Computed properties of CaAl2ZrO6 (R32)

This crystal was derived from BaAl2ZrO6 (R32; itself made from LaAlO3 by substitution) by replacing Ba by Ca.

Method
We optimised the atoms and lattice with plane-wave PBE in VASP, keeping the symmetry. We then ran the hybrid PBE0@PBE (GPAW) and LAK (VASP) on the result. For comparison we relaxed it with the machine-learned potential SevenNet-l3i5.

Computing times, on virtual CPUs of a shared server
Method | k-points | One run
PBE (VASP) | 6×6×6 | not given
LAK (VASP) | 6×6×6 | not given
PBE0@PBE (GPAW) | 3×3×3 | 98 s on 2 CPUs
SevenNet-l3i5 | n/a | 1 s on 1 CPU
One run is the wall time to compute the 10-atom cell from scratch, at fixed geometry with those k-points, plus any analysis of its bands, orbitals and charges, which differs between methods.

A machine-learned potential finds that this structure, once disturbed, distorts and gains at least 44 meV per atom.

Structure
data_CaAl2ZrO6
_symmetry_space_group_name_H-M 'R32'
_symmetry_Int_Tables_number 155
_cell_length_a 5.254
_cell_length_b 5.254
_cell_length_c 12.698
_cell_angle_alpha 90
_cell_angle_beta 90
_cell_angle_gamma 120
loop_
_atom_site_label
_atom_site_fract_x
_atom_site_fract_y
_atom_site_fract_z
O1 0 0.4284 0
O2 0 0.6078 0.5
Al1 0 0 0.2529
Zr1 0 0 0.5
Ca1 0 0 0

Ca has 3 O at 2.25 Å; Zr has 3 O at 2.06 Å; Al has 6 O at 1.87 to 1.95 Å.

Properties
Property | Method and value
Band gap (eV) | PBE gives 3.68, PBE0@PBE gives 6.32, LAK gives 4.26
Formation energy (eV/atom) | PBE gives −3.062, SevenNet-l3i5 gives −3.031
Volume per atom (Å³) | PBE gives 10.12, SevenNet-l3i5 gives 10.07
Harmonic-mean electron mass (m_e) | PBE gives 1.512
Harmonic-mean hole mass (m_e) | PBE gives 0.99

In PBE the gap is direct; the valence edge is mainly O p; the conduction edge is mainly Zr d.

Stability
At 0 K, SevenNet-l3i5 finds it unstable, with imaginary vibration at the zone centre (down to 186i cm⁻¹).